Relaxed structures: ScSeS

Films of ScSeS with (100) faces were cut to different thicknesses. Each has the bulk's composition, and bare surfaces. Indices refer to the conventional cell of the ordered crystal (P-1). The in-plane lattice was held at the bulk's, and all atoms relaxed.

The (100) surface of ScSeS (P-1), 3.7 Å film, relaxed in HSE06:
6
Lattice="6.9704 0.0004 0 -1.7472 4.8557 0 0 0 15.2187" pbc="T T F"
S 0.313 1.381 6.347
Sc 0.134 4.152 6.993
Se 3.533 1.442 7.262
Se 2.564 3.568 7.957
Sc 5.963 0.859 8.226
S -1.187 3.63 8.872

The (100) surface of ScSeS (P-1), 3.7 Å film, relaxed in PBEsol:
6
Lattice="6.89 -0.0001 0 -1.7273 4.7831 0 0 0 15.2187" pbc="T T F"
S 0.329 1.396 6.363
Sc 0.119 4.058 6.961
Se 3.508 1.381 7.253
Se 2.519 3.555 7.965
Sc 5.907 0.877 8.257
S -1.193 3.539 8.855

The (100) surface of ScSeS (P-1), 3.7 Å film, relaxed in r2SCAN:
6
Lattice="6.9814 0.0014 0 -1.7492 4.8647 0 0 0 15.2187" pbc="T T F"
S 0.308 1.39 6.344
Sc 0.132 4.147 6.981
Se 3.545 1.429 7.256
Se 2.563 3.592 7.962
Sc 5.975 0.874 8.237
S -1.182 3.63 8.875

The (100) surface of ScSeS (P-1), 7.4 Å film, relaxed in HSE06:
12
Lattice="6.9704 0.0004 0 -1.7472 4.8557 0 0 0 18.9355" pbc="T T F"
S 0.268 1.407 6.371
Sc 0.087 4.135 6.776
Se 3.581 1.169 7.23
Se 2.478 3.834 7.991
Sc 6.1 0.988 8.531
S -1.117 3.615 8.767
S 1.117 1.549 10.169
Sc 0.87 4.177 10.404
Se 4.493 1.331 10.945
Se 3.39 3.996 11.705
Sc -0.087 1.029 12.16
S -0.267 3.758 12.565

The (100) surface of ScSeS (P-1), 7.4 Å film, relaxed in PBEsol:
12
Lattice="6.89 -0.0001 0 -1.7273 4.7831 0 0 0 18.9355" pbc="T T F"
S 0.269 1.387 6.415
Sc 0.073 4.041 6.803
Se 3.528 1.177 7.29
Se 2.46 3.704 8
Sc 6.01 0.939 8.565
S -1.119 3.547 8.792
S 1.119 1.54 10.144
Sc 0.88 4.148 10.371
Se 4.43 1.384 10.935
Se 3.362 3.91 11.645
Sc -0.073 1.047 12.132
S -0.269 3.701 12.521

The (100) surface of ScSeS (P-1), 7.4 Å film, relaxed in r2SCAN:
12
Lattice="6.9814 0.0014 0 -1.7492 4.8647 0 0 0 18.9355" pbc="T T F"
S 0.273 1.411 6.364
Sc 0.093 4.138 6.768
Se 3.592 1.185 7.227
Se 2.49 3.836 7.979
Sc 6.109 0.987 8.521
S -1.115 3.622 8.761
S 1.116 1.552 10.175
Sc 0.874 4.188 10.414
Se 4.492 1.34 10.956
Se 3.391 3.991 11.708
Sc -0.092 1.036 12.168
S -0.272 3.763 12.572

The (100) surface of ScSeS (P-1), 11.2 Å film, relaxed in PBEsol:
18
Lattice="6.89 -0.0001 0 -1.7273 4.7831 0 0 0 22.6524" pbc="T T F"
S 0.273 1.377 6.404
Sc 0.076 4.019 6.793
Se 3.528 1.134 7.313
Se 2.479 3.666 7.988
Sc 6.048 0.943 8.585
S -1.137 3.538 8.782
S 1.069 1.534 10.216
Sc 0.89 4.183 10.253
Se 4.448 1.326 10.914
Se 3.305 3.913 11.739
Sc -0.026 1.057 12.399
S -0.205 3.705 12.437
S 2.001 1.701 13.87
Sc 1.706 4.297 14.068
Se 5.274 1.574 14.664
Se 4.225 4.105 15.34
Sc 0.787 1.221 15.859
S 0.591 3.862 16.248

The (100) surface of ScSeS (P-1), 14.9 Å film, relaxed in HSE06:
24
Lattice="6.9704 0.0004 0 -1.7472 4.8557 0 0 0 26.3692" pbc="T T F"
S 0.291 1.396 6.29
Sc 0.108 4.118 6.688
Se 3.604 1.129 7.174
Se 2.518 3.793 7.891
Sc 6.17 0.99 8.49
S -1.106 3.611 8.688
S 1.098 1.554 10.156
Sc 0.921 4.219 10.201
Se 4.538 1.275 10.836
Se 3.36 4 11.724
Sc 0.036 1.119 12.387
S -0.215 3.769 12.406
S 1.962 1.705 13.963
Sc 1.712 4.354 13.982
Se 5.358 1.475 14.646
Se 4.18 4.199 15.533
Sc 0.827 1.255 16.168
S 0.649 3.92 16.213
S 2.854 1.863 17.682
Sc 2.548 4.484 17.879
Se 6.2 1.681 18.478
Se 5.114 4.345 19.196
Sc 1.64 1.355 19.681
S 1.457 4.078 20.079

The (100) surface of ScSeS (P-1), 14.9 Å film, relaxed in PBEsol:
24
Lattice="6.89 -0.0001 0 -1.7273 4.7831 0 0 0 26.3692" pbc="T T F"
S 0.273 1.377 6.405
Sc 0.077 4.022 6.792
Se 3.532 1.135 7.311
Se 2.484 3.667 7.982
Sc 6.051 0.945 8.588
S -1.131 3.541 8.783
S 1.076 1.537 10.207
Sc 0.903 4.181 10.247
Se 4.451 1.314 10.93
Se 3.341 3.892 11.71
Sc 0.014 1.086 12.414
S -0.23 3.704 12.425
S 1.958 1.688 13.944
Sc 1.713 4.306 13.955
Se 5.276 1.499 14.659
Se 4.166 4.078 15.439
Sc 0.824 1.211 16.122
S 0.651 3.855 16.163
S 2.858 1.851 17.586
Sc 2.567 4.446 17.782
Se 6.134 1.724 18.387
Se 5.085 4.257 19.058
Sc 1.65 1.37 19.577
S 1.454 4.015 19.964

The (100) surface of ScSeS (P-1), 14.9 Å film, relaxed in r2SCAN:
24
Lattice="6.9814 0.0014 0 -1.7492 4.8647 0 0 0 26.3692" pbc="T T F"
S 0.284 1.401 6.284
Sc 0.102 4.123 6.679
Se 3.605 1.143 7.168
Se 2.52 3.797 7.883
Sc 6.166 0.989 8.482
S -1.114 3.619 8.681
S 1.093 1.558 10.155
Sc 0.917 4.23 10.202
Se 4.532 1.286 10.847
Se 3.37 4.002 11.713
Sc 0.031 1.118 12.387
S -0.217 3.775 12.407
S 1.968 1.709 13.963
Sc 1.72 4.366 13.982
Se 5.362 1.484 14.656
Se 4.201 4.2 15.522
Sc 0.835 1.254 16.167
S 0.658 3.927 16.214
S 2.865 1.866 17.688
Sc 2.567 4.496 17.887
Se 6.212 1.689 18.487
Se 5.128 4.342 19.202
Sc 1.65 1.361 19.69
S 1.467 4.083 20.085
